Relaxed structures: Ba8ZnGa2

One point defect at a time was put into Ba8ZnGa2: Ga vacancy; Ga interstitial; H interstitial. The perfect cell has 33 atoms. Its lattice was held, and the atoms relaxed.

Ba8ZnGa2 (P-1), relaxed in r2SCAN:
{"group": "P-1", "cell": {"a": 5.842, "b": 8.099, "c": 10.919, "alpha": 105.95, "beta": 105.52, "gamma": 90.0}, "sites": [["Ba", "2i", 0.0983, 0.4379, 0.1969], ["Ba", "2i", 0.1668, 0.9619, 0.3324], ["Ba", "2i", 0.2938, 0.6866, 0.5884], ["Ba", "2i", 0.4635, 0.2037, 0.9276], ["Ga", "2i", 0.3114, 0.2892, 0.6222], ["Zn", "1a", 0, 0, 0]]}

Ba8ZnGa2 (P-1), relaxed in PBEsol:
{"group": "P-1", "cell": {"a": 5.71, "b": 7.859, "c": 10.609, "alpha": 73.95, "beta": 74.39, "gamma": 90.0}, "sites": [["Ba", "2i", 0.0973, 0.4424, 0.8051], ["Ba", "2i", 0.1662, 0.9626, 0.6693], ["Ba", "2i", 0.2952, 0.6913, 0.4086], ["Ba", "2i", 0.466, 0.2046, 0.0672], ["Ga", "2i", 0.3128, 0.2886, 0.3746], ["Zn", "1a", 0, 0, 0]]}

A neutral Ga vacancy in Ba8ZnGa2 (P-1), 33-atom cell, relaxed in r2SCAN:
32
Lattice="2.3218 -5.8423 -7.7592 10.5209 2.9212 0.0164 -2.3218 -11.6847 7.7592" pbc="T T T"
Ba 3.274 -5.853 -4.347
Ba 9.547 -8.997 -3.289
Ba 9.523 -2.715 -3.242
Ba 6.956 -5.849 -2.8
Ba 6.853 -11.7 -2.415
Ga 4.634 -8.738 -2.266
Ga 4.679 -2.905 -2.192
Ba 1.193 -8.751 -1.605
Ba 1.269 -2.87 -1.561
Ba 1.268 -14.671 -1.522
Ba 3.585 -11.64 -0.282
Ba 3.653 -5.847 -0.315
Ba 3.603 -0.035 -0.243
Zn 0.069 -11.709 0.026
Zn 0.005 -0.015 -0.014
Zn 0.104 -5.818 0.053
Ba 6.956 -8.702 0.253
Ba 6.988 -3.084 0.26
Ba 6.929 -14.548 0.369
Ba 9.293 -5.844 1.518
Ba 9.289 -11.666 1.576
Ba 9.36 -0.033 1.58
Ga 5.895 -11.656 2.215
Ga 5.895 -5.857 2.279
Ba 3.571 -8.753 2.443
Ba 3.509 -3.08 2.441
Ba 3.464 -14.435 2.472
Ba 0.917 -11.595 3.45
Ba 0.943 -5.92 3.45
Ba 7.124 -8.734 4.388
Ba 4.568 -11.645 5.252
Ga 2.352 -8.793 5.587

A neutral Ga vacancy in Ba8ZnGa2 (P-1), 33-atom cell, relaxed in PBEsol:
32
Lattice="2.2611 -5.7098 -7.5267 10.2172 2.8549 0.0073 -2.2611 -11.4197 7.5267" pbc="T T T"
Zn 12.471 -2.87 -7.506
Ba 3.158 -5.725 -4.185
Ba 9.3 -8.786 -3.261
Ba 9.283 -2.659 -3.21
Ba 6.814 -5.716 -2.807
Ba 6.683 -11.43 -2.294
Ga 4.462 -8.548 -2.202
Ga 4.496 -2.836 -2.142
Ba 1.111 -8.55 -1.552
Ba 1.196 -14.345 -1.491
Ba 1.176 -2.798 -1.503
Ba 3.468 -11.355 -0.274
Ba 3.558 -5.726 -0.316
Ba 3.544 -0.036 -0.15
Zn 0.074 -11.45 0.024
Zn 0.097 -5.674 0.055
Ba 6.78 -8.481 0.211
Ba 6.791 -3.053 0.217
Ba 6.733 -14.214 0.361
Ba 9.072 -11.402 1.534
Ba 9.087 -5.714 1.473
Ba 9.032 -0.035 1.553
Ga 5.759 -11.37 2.144
Ga 5.763 -5.736 2.219
Ba 3.443 -8.556 2.334
Ba 3.373 -3.049 2.331
Ba 3.349 -14.073 2.352
Ba 0.869 -11.342 3.41
Ba 0.894 -5.782 3.376
Ba 6.923 -8.531 4.205
Ba 4.471 -11.384 5.136
Ga 2.256 -8.588 5.428

A neutral Ga interstitial in Ba8ZnGa2 (P-1), 33-atom cell, relaxed in r2SCAN:
34
Lattice="2.3218 -5.8423 -7.7592 10.5209 2.9212 0.0164 -2.3218 -11.6847 7.7592" pbc="T T T"
Ga 7.82 -5.738 -5.58
Ba 5.79 -2.898 -5.292
Ba 3.159 -5.954 -4.328
Ga 9.858 -5.757 -4.235
Ba 9.379 -8.796 -3.167
Ba 9.399 -2.687 -3.188
Ba 6.83 -11.686 -2.36
Ba 6.864 -5.714 -2.321
Ga 4.686 -8.686 -2.212
Ga 4.758 -2.794 -2.145
Ba 1.407 -2.834 -1.763
Ba 1.246 -14.509 -1.59
Ba 1.302 -8.691 -1.568
Ba 3.44 0.065 -0.388
Ba 3.665 -5.681 -0.257
Ba 3.625 -11.646 -0.207
Zn 10.545 -14.461 -0.076
Zn 0.22 -5.812 0.027
Zn 0.079 -11.626 0.101
Ba 6.891 -8.733 0.392
Ba 6.933 -14.646 0.499
Ba 6.988 -2.649 0.534
Ba 9.714 0.074 1.165
Ba 9.306 -11.594 1.545
Ba 9.278 -5.77 1.609
Ga 5.904 -11.623 2.267
Ga 5.907 -5.764 2.311
Ba 3.611 -2.872 2.444
Ba 3.46 -8.546 2.471
Ba 1.035 -11.574 3.405
Ba 0.8 -5.585 3.487
Ba 7.107 -8.717 4.395
Ba 4.495 -11.548 5.286
Ga 2.324 -8.689 5.582

A neutral Ga interstitial in Ba8ZnGa2 (P-1), 33-atom cell, relaxed in PBEsol:
34
Lattice="2.2611 -5.7098 -7.5267 10.2172 2.8549 0.0073 -2.2611 -11.4197 7.5267" pbc="T T T"
Ga 7.675 -5.627 -5.426
Ba 5.557 -2.885 -5.18
Ba 2.924 -5.921 -4.179
Ga 9.764 -5.578 -4.099
Ba 9.079 -8.572 -3.129
Ba 9.07 -2.601 -3.116
Ba 6.729 -5.578 -2.252
Ba 6.646 -11.431 -2.232
Ga 4.561 -8.496 -2.137
Ga 4.637 -2.726 -2.055
Ba 1.359 -2.786 -1.798
Ba 1.163 -14.144 -1.587
Ba 1.286 -8.533 -1.423
Ba 3.33 0.062 -0.363
Ba 3.571 -5.552 -0.28
Ba 3.508 -11.392 -0.178
Zn 0.224 -5.704 -0.007
Zn 0.047 -11.358 0.079
Ba 6.713 -8.516 0.384
Ba 6.766 -14.317 0.526
Ba 6.829 -2.615 0.554
Ba 9.44 0.059 1.005
Ba 9.074 -11.327 1.477
Ba 9.062 -5.642 1.556
Ga 5.753 -11.346 2.22
Ga 5.758 -5.635 2.252
Ba 3.458 -2.806 2.304
Ba 3.322 -8.317 2.386
Ba 0.978 -11.309 3.334
Ba 0.68 -5.392 3.396
Ba 6.919 -8.52 4.225
Ba 4.347 -11.27 5.184
Ga 2.224 -8.491 5.455
Zn 7.98 -8.402 7.425

A neutral H interstitial in Ba8ZnGa2 (P-1), 33-atom cell, relaxed in r2SCAN:
34
Lattice="2.3218 -5.8423 -7.7592 10.5209 2.9212 0.0164 -2.3218 -11.6847 7.7592" pbc="T T T"
Ga 8.217 -5.857 -5.483
H 11.232 -2.934 -5.39
Ba 5.889 -2.939 -5.312
Ba 3.222 -5.86 -4.367
Ba 9.442 -8.742 -3.373
Ba 9.486 -2.946 -3.389
Ba 6.918 -11.689 -2.434
Ba 6.872 -5.85 -2.42
Ga 4.634 -8.772 -2.241
Ga 4.678 -2.943 -2.221
Ba 1.252 -14.588 -1.628
Ba 1.282 -2.927 -1.58
Ba 1.244 -8.793 -1.542
Ba 3.591 -11.704 -0.267
Ba 3.599 -5.854 -0.276
Ba 3.632 0.015 -0.277
Zn 10.506 -8.808 0.047
Zn 0.034 -5.824 0.012
Ba 6.943 -14.615 0.344
Ba 6.932 -8.795 0.31
Ba 6.964 -2.916 0.333
Ba 9.275 -11.844 1.576
Ba 9.299 -5.844 1.581
Ba 9.286 0.133 1.592
Ga 5.882 -11.697 2.25
Ga 5.898 -5.843 2.255
Ba 3.575 -8.769 2.442
Ba 3.572 -2.916 2.426
Ba 0.997 -11.702 3.439
Ba 1.035 -5.838 3.415
Ba 7.125 -8.787 4.348
Ba 4.591 -11.704 5.324
Ga 2.323 -8.758 5.51
Zn -2.117 -11.681 7.539

A neutral H interstitial in Ba8ZnGa2 (P-1), 33-atom cell, relaxed in PBEsol:
34
Lattice="2.2611 -5.7098 -7.5267 10.2172 2.8549 0.0073 -2.2611 -11.4197 7.5267" pbc="T T T"
Ga 8.008 -5.724 -5.334
H 10.955 -2.866 -5.31
Ba 5.704 -2.855 -5.203
Ba 3.152 -5.725 -4.211
Ba 9.211 -8.545 -3.31
Ba 9.223 -2.879 -3.321
Ba 6.744 -11.414 -2.325
Ba 6.701 -5.724 -2.314
Ga 4.48 -8.569 -2.171
Ga 4.515 -2.878 -2.157
Ba 1.154 -14.269 -1.576
Ba 1.196 -2.87 -1.556
Ba 1.153 -8.576 -1.517
Ba 3.458 -11.425 -0.269
Ba 3.472 -5.725 -0.265
Ba 3.501 0.008 -0.266
Zn -0.007 -11.451 0.021
Zn 0.018 -5.695 0.029
Ba 6.758 -14.281 0.313
Ba 6.755 -8.59 0.294
Ba 6.78 -2.859 0.315
Ba 9.059 -11.559 1.547
Ba 9.077 -5.711 1.539
Ba 9.073 0.114 1.554
Ga 5.732 -11.43 2.176
Ga 5.751 -5.713 2.182
Ba 3.461 -8.573 2.332
Ba 3.457 -2.863 2.312
Ba 0.987 -5.724 3.345
Ba 0.949 -11.418 3.356
Ba 6.937 -8.586 4.187
Ba 4.472 -11.443 5.204
Ga 2.205 -8.563 5.344
Zn -2.119 -11.428 7.371
